AlB5N5P (P-6m2)

The starting structure is that of BN (P6_3/mmc), with 1/6 of the B replaced by Al and 1/6 of the N replaced by P in one ordered arrangement.

r2SCAN+rVV10: meta-GGA DFT (VASP), gave the structure
HSE06: hybrid DFT (VASP), at the r2SCAN+rVV10 geometry
rev-vdW-DF2: plane-wave DFT (VASP), relaxed for itself

Computing times, on virtual CPUs of a shared AMD EPYC server
Method | k-points | One run
r2SCAN+rVV10 (VASP) | 12×12×2 | 4.6 min on 2 CPUs
rev-vdW-DF2 (VASP) | 12×12×2 | 4 min on 1 CPU
MGGAC (VASP) | 12×12×2 | 5.1 min on 1 CPU
r2SCAN (VASP) | 12×12×2 | 26 min on 1 CPU
r2SCAN0 (VASP) | 7×7×1 | 2.7 min on 8 CPUs
HSE06 (VASP) | 7×7×1 | 3 min on 12 CPUs
One run is the wall time to compute the 12-atom cell from scratch, at fixed geometry with those k-points, plus any analysis of its bands, orbitals and charges, which differs between methods.

A machine-learned potential finds that this structure, once disturbed, distorts and gains at least 2032 meV per atom. The formation energy's elemental references include orthorhombic P. A review of the runs doubts the band gap from r2SCAN+rVV10 (VASP) and r2SCAN (VASP), as the smearing may have much effect on the result.

data_AlB5N5P
_symmetry_space_group_name_H-M 'P-6m2'
_symmetry_Int_Tables_number 187
_cell_length_a 2.898
_cell_length_b 2.898
_cell_length_c 20.295
_cell_angle_alpha 90
_cell_angle_beta 90
_cell_angle_gamma 120
loop_
_atom_site_label
_atom_site_fract_x
_atom_site_fract_y
_atom_site_fract_z
B1 0 0 0.1734
B2 0 0 0.3366
B3 0 0 0.5
N1 0.6667 0.3333 0.3366
N2 0.3333 0.6667 0.1734
N3 0.3333 0.6667 0.5
Al1 0 0 0
P1 0.6667 0.3333 0

Property | r2SCAN+rVV10 | HSE06 | rev-vdW-DF2
Band gap (eV) | 0.15 | 0.79 | 0.00
Formation energy (eV/atom) | 0.933 | n/a | 0.935
Volume per atom (Å³) | 12.30 | n/a | 12.28

r2SCAN0 typically makes a semiconductor's gap 0.7 eV too wide. The hybrid r2SCAN0 in the program VASP disagrees on the band gap, giving 1.67 eV. The tight-binding model GFN1-xTB has no result, as it relaxes the crystal to another structure.

In r2SCAN+rVV10 it is unstable against its elements.